Relaxed structures: RbAg3Te2

In RbAg3Te2, every Ag atom was replaced by Na or Au. Each began in the structure of RbAg3Te2, and the atoms and the lattice relaxed within its symmetry.

RbAg3Te2 (P-3m1), relaxed in LDA (VASP):
{"group": "P-3m1", "cell": {"a": 5.747, "c": 6.745}, "sites": [["Ag", "3f", 0, 0.5, 0.5], ["Rb", "1a", 0, 0, 0], ["Te", "2d", "1/3", "2/3", 0.1967]]}

RbAg3Te2 (P-3m1), relaxed in optPBE-vdW (VASP) (doubtful: it relaxed to a cell whose proportions differ from the given one's by over 8%):
{"group": "P-3m1", "cell": {"a": 6.081, "c": 6.865}, "sites": [["Ag", "3f", 0, 0.5, 0.5], ["Rb", "1a", 0, 0, 0], ["Te", "2d", "1/3", "2/3", 0.1994]]}

RbAg3Te2 (P-3m1), relaxed in r2SCAN+rVV10 (our DFT code):
{"group": "P-3m1", "cell": {"a": 5.874, "c": 6.948}, "sites": [["Ag", "3f", 0, 0.5, 0.5], ["Rb", "1a", 0, 0, 0], ["Te", "2d", "1/3", "2/3", 0.2025]]}

RbAg3Te2 (P-3m1), relaxed in WC (SIESTA) (doubtful: it relaxed to a cell whose proportions differ from the given one's by over 8%):
{"group": "P-3m1", "cell": {"a": 5.969, "c": 6.44}, "sites": [["Ag", "3f", 0, 0.5, 0.5], ["Rb", "1a", 0, 0, 0], ["Te", "2d", "1/3", "2/3", 0.1793]]}

RbAu3Te2 (P-3m1), unstable to distortion according to a learned potential, relaxed in r2SCAN (our DFT code):
{"group": "P-3m1", "cell": {"a": 6.351, "c": 5.858}, "sites": [["Au", "3f", 0, 0.5, 0.5], ["Rb", "1a", 0, 0, 0], ["Te", "2d", "1/3", "2/3", 0.1806]]}

RbAu3Te2 (P-3m1), unstable to distortion according to a learned potential, relaxed in PBEsol (our DFT code):
{"group": "P-3m1", "cell": {"a": 6.084, "c": 5.978}, "sites": [["Au", "3f", 0, 0.5, 0.5], ["Rb", "1a", 0, 0, 0], ["Te", "2d", "1/3", "2/3", 0.1749]]}

RbAu3Te2 (P-3m1), unstable to distortion according to a learned potential, relaxed in LDA (VASP) (doubtful: it relaxed to a cell whose proportions differ from the given one's by over 8%):
{"group": "P-3m1", "cell": {"a": 5.914, "c": 5.998}, "sites": [["Au", "3f", 0, 0.5, 0.5], ["Rb", "1a", 0, 0, 0], ["Te", "2d", "1/3", "2/3", 0.1696]]}

RbAu3Te2 (P-3m1), unstable to distortion according to a learned potential, relaxed in optPBE-vdW (VASP) (doubtful: it relaxed to a cell whose proportions differ from the given one's by over 8%):
{"group": "P-3m1", "cell": {"a": 6.562, "c": 5.563}, "sites": [["Au", "3f", 0, 0.5, 0.5], ["Rb", "1a", 0, 0, 0], ["Te", "2d", "1/3", "2/3", 0.1661]]}

RbAu3Te2 (P-3m1), unstable to distortion according to a learned potential, relaxed in r2SCAN+rVV10 (our DFT code):
{"group": "P-3m1", "cell": {"a": 6.264, "c": 5.64}, "sites": [["Au", "3f", 0, 0.5, 0.5], ["Rb", "1a", 0, 0, 0], ["Te", "2d", "1/3", "2/3", 0.1643]]}

RbAu3Te2 (P-3m1), unstable to distortion according to a learned potential, relaxed in HSE06 (our DFT code):
{"group": "P-3m1", "cell": {"a": 6.375, "c": 6.184}, "sites": [["Au", "3f", 0, 0.5, 0.5], ["Rb", "1a", 0, 0, 0], ["Te", "2d", "1/3", "2/3", 0.1992]]}

RbAu3Te2 (P-3m1), unstable to distortion according to a learned potential, relaxed in WC (SIESTA) (doubtful: it relaxed to a cell whose proportions differ from the given one's by over 8%):
{"group": "P-3m1", "cell": {"a": 6.297, "c": 5.247}, "sites": [["Au", "3f", 0, 0.5, 0.5], ["Rb", "1a", 0, 0, 0], ["Te", "2d", "1/3", "2/3", 0.1293]]}

RbNa3Te2 (P-3m1), held on the lattice of RbAg3Te2, relaxed in r2SCAN (our DFT code):
{"group": "P-3m1", "cell": {"a": 5.915, "c": 7.244}, "sites": [["Na", "3f", 0, 0.5, 0.5], ["Rb", "1a", 0, 0, 0], ["Te", "2d", "1/3", "2/3", 0.1882]]}

RbNa3Te2 (P-3m1), held on the lattice of RbAg3Te2, relaxed in PBEsol (our DFT code):
{"group": "P-3m1", "cell": {"a": 5.877, "c": 6.886}, "sites": [["Na", "3f", 0, 0.5, 0.5], ["Rb", "1a", 0, 0, 0], ["Te", "2d", "1/3", "2/3", 0.1708]]}

RbNa3Te2 (P-3m1), held on the lattice of RbAg3Te2, relaxed in HSE06 (our DFT code):
{"group": "P-3m1", "cell": {"a": 6.098, "c": 7.156}, "sites": [["Na", "3f", 0, 0.5, 0.5], ["Rb", "1a", 0, 0, 0], ["Te", "2d", "1/3", "2/3", 0.1883]]}
